Relaxed structures: BaZrN2

Films of BaZrN2 with (100) faces were cut to different thicknesses. Each has the bulk's composition, and bare surfaces. The in-plane lattice was held at the bulk's, and all atoms relaxed.

The (100) surface of BaZrN2 (P4/nmm), 4.1 Å film, relaxed in HSE06 (VASP):
8
Lattice="4.1503 0 0 0 8.4045 0 0 0 15.0698" pbc="T T F"
Ba 0 5.212 6.314
N 2.075 0.227 6.558
Zr 0 0.913 6.802
N 0 2.828 7.306
N 2.075 5.577 7.764
Zr 2.075 7.491 8.268
N 0 8.178 8.512
Ba 2.075 3.192 8.756

The (100) surface of BaZrN2 (P4/nmm), 4.1 Å film, relaxed in PBEsol (VASP):
8
Lattice="4.1378 0 0 0 8.3198 0 0 0 15.0698" pbc="T T F"
Ba 0 5.19 6.329
N 2.069 0.211 6.562
Zr 0 0.895 6.778
N 0 2.815 7.289
N 2.069 5.505 7.781
Zr 2.069 7.425 8.292
N 0 8.109 8.508
Ba 2.069 3.13 8.741

The (100) surface of BaZrN2 (P4/nmm), 4.1 Å film, relaxed in r2SCAN (VASP):
8
Lattice="4.1703 0 0 0 8.404 0 0 0 15.0698" pbc="T T F"
Ba 0 5.245 6.324
N 2.085 0.204 6.55
Zr 0 0.901 6.775
N 0 2.826 7.268
N 2.085 5.578 7.802
Zr 2.085 7.503 8.295
N 0 8.2 8.52
Ba 2.085 3.159 8.746

The (100) surface of BaZrN2 (P4/nmm), 6.2 Å film, relaxed in HSE06 (VASP):
12
Lattice="4.1503 0 0 0 8.4045 0 0 0 17.1396" pbc="T T F"
N 2.075 0.054 6.53
Zr 0 0.831 6.543
Ba 0 5.285 6.631
N 0 2.76 6.747
N 0 0.143 8.57
Ba 2.075 2.78 8.57
N 2.075 5.663 8.57
Zr 2.075 7.722 8.57
N 0 2.76 10.393
Ba 0 5.285 10.509
N 2.075 0.054 10.609
Zr 0 0.831 10.597

The (100) surface of BaZrN2 (P4/nmm), 6.2 Å film, relaxed in PBEsol (VASP):
12
Lattice="4.1378 0 0 0 8.3198 0 0 0 17.1396" pbc="T T F"
N 2.069 0.046 6.531
Zr 0 0.809 6.535
Ba 0 5.249 6.649
N 0 2.744 6.771
N 0 0.158 8.57
Ba 2.069 2.73 8.57
N 2.069 5.59 8.57
Zr 2.069 7.65 8.57
N 0 2.744 10.369
Ba 0 5.249 10.491
N 2.069 0.046 10.608
Zr 0 0.809 10.605

The (100) surface of BaZrN2 (P4/nmm), 6.2 Å film, relaxed in r2SCAN (VASP):
12
Lattice="4.1703 0 0 0 8.404 0 0 0 17.1396" pbc="T T F"
N 2.085 0.045 6.517
Zr 0 0.823 6.529
Ba 0 5.298 6.614
N 0 2.763 6.742
N 0 0.146 8.57
Ba 2.085 2.78 8.57
N 2.085 5.659 8.57
Zr 2.085 7.721 8.57
N 0 2.763 10.398
Ba 0 5.298 10.525
N 2.085 0.045 10.622
Zr 0 0.823 10.611

The (100) surface of BaZrN2 (P4/nmm), 8.3 Å film, relaxed in HSE06 (VASP):
16
Lattice="4.1503 0 0 0 8.4045 0 0 0 19.2094" pbc="T T F"
N 2.075 0.338 6.547
Ba 0 5.421 6.508
Zr 0 1.026 6.661
N 0 2.935 7.063
N 2.075 5.772 8.149
Zr 2.075 7.758 8.448
N 0 0.118 8.567
Ba 2.075 3.011 8.673
Ba 0 5.393 10.536
N 2.075 8.286 10.642
Zr 0 0.646 10.762
N 0 2.633 11.061
N 2.075 5.47 12.146
Zr 2.075 7.378 12.548
Ba 2.075 2.983 12.701
N 0 8.066 12.662

The (100) surface of BaZrN2 (P4/nmm), 8.3 Å film, relaxed in PBEsol (VASP):
16
Lattice="4.1378 0 0 0 8.3198 0 0 0 19.2094" pbc="T T F"
Ba 0 5.393 6.515
N 2.069 0.362 6.559
Zr 0 1.035 6.668
N 0 2.943 7.116
N 2.069 5.707 8.137
Zr 2.069 7.694 8.453
N 0 0.128 8.567
Ba 2.069 2.995 8.702
Ba 0 5.325 10.507
N 2.069 8.191 10.642
Zr 0 0.626 10.756
N 0 2.613 11.073
N 2.069 5.377 12.093
Zr 2.069 7.285 12.542
Ba 2.069 2.927 12.695
N 0 7.957 12.65

The (100) surface of BaZrN2 (P4/nmm), 8.3 Å film, relaxed in r2SCAN (VASP):
16
Lattice="4.1703 0 0 0 8.404 0 0 0 19.2094" pbc="T T F"
N 2.085 0.337 6.532
Ba 0 5.437 6.487
Zr 0 1.027 6.644
N 0 2.944 7.058
N 2.085 5.769 8.147
Zr 2.085 7.762 8.445
N 0 0.121 8.56
Ba 2.085 3.013 8.679
Ba 0 5.391 10.53
N 2.085 8.283 10.649
Zr 0 0.642 10.765
N 0 2.635 11.062
N 2.085 5.46 12.151
Zr 2.085 7.378 12.565
Ba 2.085 2.967 12.723
N 0 8.067 12.677

The (100) surface of BaZrN2 (P4/nmm), 10.3 Å film, relaxed in HSE06 (VASP):
20
Lattice="4.1503 0 0 0 8.4045 0 0 0 21.2793" pbc="T T F"
N 2.075 0.111 6.504
Zr 0 0.859 6.563
Ba 0 5.321 6.602
N 0 2.776 6.857
N 2.075 5.667 8.386
N 0 0.033 8.53
Zr 2.075 7.688 8.479
Ba 2.075 2.86 8.59
Zr 0 0.712 10.64
N 0 2.685 10.64
Ba 0 5.434 10.64
N 2.075 8.326 10.64
N 0 0.033 12.749
Ba 2.075 2.86 12.689
Zr 2.075 7.688 12.8
N 2.075 5.667 12.893
N 0 2.776 14.422
Zr 0 0.859 14.716
Ba 0 5.321 14.678
N 2.075 0.111 14.775

The (100) surface of BaZrN2 (P4/nmm), 10.3 Å film, relaxed in PBEsol (VASP):
20
Lattice="4.1378 0 0 0 8.3198 0 0 0 21.2793" pbc="T T F"
N 2.069 0.109 6.51
Zr 0 0.842 6.558
Ba 0 5.285 6.623
N 0 2.764 6.89
N 2.069 5.591 8.394
N 0 0.042 8.528
Zr 2.069 7.616 8.487
Ba 2.069 2.814 8.6
Zr 0 0.694 10.64
N 0 2.673 10.64
Ba 0 5.375 10.64
N 2.069 8.236 10.64
Ba 2.069 2.814 12.679
N 0 0.042 12.751
Zr 2.069 7.616 12.792
N 2.069 5.591 12.886
N 0 2.764 14.389
Zr 0 0.842 14.721
Ba 0 5.285 14.656
N 2.069 0.109 14.769

The (100) surface of BaZrN2 (P4/nmm), 10.3 Å film, relaxed in r2SCAN (VASP):
20
Lattice="4.1703 0 0 0 8.404 0 0 0 21.2793" pbc="T T F"
N 2.085 0.101 6.478
Zr 0 0.851 6.534
Ba 0 5.334 6.572
N 0 2.779 6.837
N 2.085 5.663 8.38
N 0 0.038 8.515
Zr 2.085 7.689 8.47
Ba 2.085 2.855 8.578
Zr 0 0.709 10.64
N 0 2.69 10.64
Ba 0 5.436 10.64
N 2.085 8.327 10.64
Ba 2.085 2.855 12.701
N 0 0.038 12.764
Zr 2.085 7.689 12.809
N 2.085 5.663 12.899
N 0 2.779 14.442
Zr 0 0.851 14.745
Ba 0 5.334 14.707
N 2.085 0.101 14.801
